Relaxed structures: LiHfRhGe

In LiHfRhGe, every Hf atom was replaced by Ti or Zr. Each began in the structure of LiHfRhGe, and the atoms and the lattice relaxed within its symmetry.

LiHfRhGe (F-43m), relaxed in MS2 (GPAW):
{"group": "F-43m", "cell": {"a": 6.169}, "sites": [["Ge", "4d", 0.25, 0.25, 0.75], ["Hf", "4c", 0.25, 0.25, 0.25], ["Li", "4a", 0, 0, 0], ["Rh", "4b", 0, 0, 0.5]]}

LiTiRhGe (F-43m), relaxed in WC (GPAW):
{"group": "F-43m", "cell": {"a": 6.005}, "sites": [["Ge", "4d", 0.25, 0.25, 0.75], ["Li", "4a", 0, 0, 0], ["Rh", "4b", 0, 0, 0.5], ["Ti", "4c", 0.25, 0.25, 0.25]]}

LiTiRhGe (F-43m), relaxed in MS2 (GPAW):
{"group": "F-43m", "cell": {"a": 6.007}, "sites": [["Ge", "4d", 0.25, 0.25, 0.75], ["Li", "4a", 0, 0, 0], ["Rh", "4b", 0, 0, 0.5], ["Ti", "4c", 0.25, 0.25, 0.25]]}

LiZrRhGe (F-43m), relaxed in WC (GPAW):
{"group": "F-43m", "cell": {"a": 6.206}, "sites": [["Ge", "4d", 0.25, 0.25, 0.75], ["Li", "4a", 0, 0, 0], ["Rh", "4b", 0, 0, 0.5], ["Zr", "4c", 0.25, 0.25, 0.25]]}

LiZrRhGe (F-43m), relaxed in MS2 (GPAW):
{"group": "F-43m", "cell": {"a": 6.207}, "sites": [["Ge", "4d", 0.25, 0.25, 0.75], ["Li", "4a", 0, 0, 0], ["Rh", "4b", 0, 0, 0.5], ["Zr", "4c", 0.25, 0.25, 0.25]]}

LiTiRhGe (F-43m), held on the lattice of LiHfRhGe, relaxed in r2SCAN (VASP):
{"group": "F-43m", "cell": {"a": 6.181}, "sites": [["Ge", "4d", 0.25, 0.25, 0.75], ["Li", "4a", 0, 0, 0], ["Rh", "4b", 0, 0, 0.5], ["Ti", "4c", 0.25, 0.25, 0.25]]}

LiTiRhGe (F-43m), held on the lattice of LiHfRhGe, relaxed in WC (GPAW):
{"group": "F-43m", "cell": {"a": 6.185}, "sites": [["Ge", "4d", 0.25, 0.25, 0.75], ["Li", "4a", 0, 0, 0], ["Rh", "4b", 0, 0, 0.5], ["Ti", "4c", 0.25, 0.25, 0.25]]}

LiTiRhGe (F-43m), held on the lattice of LiHfRhGe, relaxed in MS2 (GPAW):
{"group": "F-43m", "cell": {"a": 6.169}, "sites": [["Ge", "4d", 0.25, 0.25, 0.75], ["Li", "4a", 0, 0, 0], ["Rh", "4b", 0, 0, 0.5], ["Ti", "4c", 0.25, 0.25, 0.25]]}
